Relaxed structures: Zn2SiF8

In Zn2SiF8, one F atom in 24 (2-fold site) was replaced by O, S or Cl. All runs used one cell of 33 atoms, in which the atoms and the lattice relaxed.

Zn2SiF8 (C2/m), relaxed in PBEsol:
{"group": "C2/m", "cell": {"a": 8.741, "b": 6.494, "c": 4.235, "beta": 90.8}, "sites": [["F", "4i", 0.1033, 0.5, 0.2636], ["F", "4i", 0.1522, 0, 0.2589], ["F", "8j", 0.0912, 0.1841, 0.7895], ["Si", "2a", 0, 0, 0], ["Zn", "4i", 0.1242, 0.5, 0.7597]]}

O substituting for F (2-fold site) in Zn2SiF8 (C2/m), 1 in 24, spin-polarized, relaxed in PBEsol:
33
Lattice="0 -6.5201 0 -4.3713 3.2601 -4.3117 8.7106 0 -4.1277" pbc="T T T"
F 5.155 -2.057 -7.55
F 5.155 2.057 -7.55
F 3.035 -3.26 -7.343
F 3.457 0 -7.275
F 0.901 -3.26 -5.374
Zn -1.089 -3.26 -5.284
O 5.682 -3.26 -5.301
F 1.315 0 -5.338
F 5.265 0 -5.273
Zn 7.569 -3.26 -5.151
F -0.81 -1.194 -5.158
Zn 3.271 0 -5.205
F -0.81 1.194 -5.158
F 3.541 -4.464 -5.078
F 3.541 -2.056 -5.078
Si -4.361 -3.26 -4.315
Si -0.011 0 -4.256
Si 4.341 -3.26 -4.182
F 0.788 -1.197 -3.355
F 0.788 1.197 -3.355
F 5.151 -4.464 -3.289
F 5.151 -2.056 -3.289
Zn -3.29 0 -3.28
F -0.901 -3.26 -3.2
Zn 1.063 -3.26 -3.215
F -1.34 0 -3.172
F 3.02 -3.26 -3.098
F 3.461 0 -3.077
Zn 5.452 0 -3.143
F 0.83 -3.26 -1.113
F 1.328 0 -1.094
F -0.796 -5.327 -0.895
F -0.796 -1.193 -0.895

S substituting for F (2-fold site) in Zn2SiF8 (C2/m), 1 in 24, spin-polarized, relaxed in PBEsol:
33
Lattice="0 -6.55 0 -4.4108 3.275 -5.0495 8.6013 0 -4.6376" pbc="T T T"
F 3.609 0 -8.702
F 3.106 -3.275 -8.647
F 0.92 -3.275 -6.635
S 5.379 -3.275 -6.348
Zn -1 -3.275 -6.196
F 1.336 0 -5.998
F -0.814 -1.167 -5.872
F -0.814 1.167 -5.872
Zn 7.35 -3.275 -5.43
F 4.991 0 -5.364
F 3.142 -4.484 -5.319
F 3.142 -2.066 -5.319
Zn 3.079 0 -5.116
Si -0.021 0 -4.94
Zn -3.148 0 -4.585
Si 4.046 -3.275 -4.504
F -3.412 -2.064 -4.412
F -3.412 2.064 -4.412
F -0.84 -3.275 -4.227
F 0.756 -1.186 -4.002
F 0.756 1.186 -4.002
F -1.374 0 -3.848
F 4.956 -4.441 -3.7
F 4.956 -2.109 -3.7
Zn 0.871 -3.275 -3.49
Zn 5.48 0 -3.477
F 2.815 -3.275 -3.294
F 3.311 0 -3.178
F 0.703 -3.275 -1.501
F 1.367 0 -1.367
F -0.752 -5.367 -1.032
F -0.752 -1.183 -1.032
Si 0.116 0 -0.196

Cl substituting for F (2-fold site) in Zn2SiF8 (C2/m), 1 in 24, relaxed in PBEsol:
33
Lattice="0 -6.4699 0 -4.5737 3.2349 -6.2862 8.0675 0 -4.9452" pbc="T T T"
F 2.722 0 -10.313
F 2.217 -3.235 -10.036
Zn 4.432 0 -9.521
F 0.052 -3.235 -8.13
F 4.172 0 -7.645
Cl 5.255 -3.235 -7.085
F 0.979 0 -6.816
Zn -1.235 -3.235 -6.736
F -1.105 -1.174 -6.625
F -1.105 1.174 -6.625
Zn 2.859 0 -6.286
F 2.904 -4.402 -6.213
Si -4.473 -3.235 -6.167
F 2.904 -2.068 -6.213
Zn 7.146 -3.235 -5.925
F 7.414 -5.304 -5.776
F 7.414 -1.166 -5.776
Si -0.328 0 -5.683
Si 3.783 -3.235 -5.354
F -3.712 -2.048 -5.221
F -3.712 2.048 -5.221
F -1.094 -3.235 -4.837
F 0.479 -1.184 -4.774
F 0.479 1.184 -4.774
F 4.703 -4.421 -4.581
F 4.703 -2.048 -4.581
F -1.662 0 -4.587
F 3.105 0 -4.397
Zn 0.61 -3.235 -4.052
F 2.598 -3.235 -4.124
Zn 4.852 0 -3.722
F 0.586 -3.235 -2.178
F 1.45 0 -0.958
